Relaxed structures: RuSn2

In RuSn2, one Ru atom in 8 was replaced by In, Pb or Bi. All runs used one cell of 24 atoms, in which the atoms and the lattice relaxed.

In substituting for Ru in RuSn2 (I4/mcm), 1 in 8, relaxed in r2SCAN (VASP):
{"group": "I422", "cell": {"a": 9.222, "c": 11.484}, "sites": [["In", "2a", 0, 0, 0], ["Ru", "2b", 0, 0, 0.5], ["Ru", "4c", 0, 0.5, 0], ["Ru", "4d", 0, 0.5, 0.25], ["Ru", "4e", 0, 0, 0.2295], ["Sn", "16k", 0.0877, 0.2468, 0.3748], ["Sn", "16k", 0.0925, 0.2674, 0.8666]]}

In substituting for Ru in RuSn2 (I4/mcm), 1 in 8, relaxed in PBEsol (VASP):
{"group": "I422", "cell": {"a": 9.168, "c": 11.365}, "sites": [["In", "2a", 0, 0, 0], ["Ru", "2b", 0, 0, 0.5], ["Ru", "4c", 0, 0.5, 0], ["Ru", "4d", 0, 0.5, 0.25], ["Ru", "4e", 0, 0, 0.2311], ["Sn", "16k", 0.0876, 0.2469, 0.3745], ["Sn", "16k", 0.0928, 0.2665, 0.8675]]}

Pb substituting for Ru in RuSn2 (I4/mcm), 1 in 8, relaxed in r2SCAN (VASP):
{"group": "I422", "cell": {"a": 9.262, "c": 11.537}, "sites": [["Pb", "2a", 0, 0, 0], ["Ru", "2b", 0, 0, 0.5], ["Ru", "4c", 0, 0.5, 0], ["Ru", "4d", 0, 0.5, 0.25], ["Ru", "4e", 0, 0, 0.2292], ["Sn", "16k", 0.087, 0.2465, 0.3746], ["Sn", "16k", 0.0946, 0.271, 0.8657]]}

Pb substituting for Ru in RuSn2 (I4/mcm), 1 in 8, relaxed in PBEsol (VASP):
{"group": "I422", "cell": {"a": 9.204, "c": 11.428}, "sites": [["Pb", "2a", 0, 0, 0], ["Ru", "2b", 0, 0, 0.5], ["Ru", "4c", 0, 0.5, 0], ["Ru", "4d", 0, 0.5, 0.25], ["Ru", "4e", 0, 0, 0.2319], ["Sn", "16k", 0.087, 0.2468, 0.3745], ["Sn", "16k", 0.0946, 0.2699, 0.8665]]}

Bi substituting for Ru in RuSn2 (I4/mcm), 1 in 8, relaxed in r2SCAN (VASP):
{"group": "I422", "cell": {"a": 9.195, "c": 11.776}, "sites": [["Bi", "2a", 0, 0, 0], ["Ru", "2b", 0, 0, 0.5], ["Ru", "4c", 0, 0.5, 0], ["Ru", "4d", 0, 0.5, 0.25], ["Ru", "4e", 0, 0, 0.2488], ["Sn", "16k", 0.0871, 0.2496, 0.3777], ["Sn", "16k", 0.0928, 0.2675, 0.8624]]}

Bi substituting for Ru in RuSn2 (I4/mcm), 1 in 8, relaxed in PBEsol (VASP):
{"group": "I422", "cell": {"a": 9.145, "c": 11.65}, "sites": [["Bi", "2a", 0, 0, 0], ["Ru", "2b", 0, 0, 0.5], ["Ru", "4c", 0, 0.5, 0], ["Ru", "4d", 0, 0.5, 0.25], ["Ru", "4e", 0, 0, 0.249], ["Sn", "16k", 0.0873, 0.2496, 0.3774], ["Sn", "16k", 0.0927, 0.2668, 0.8631]]}
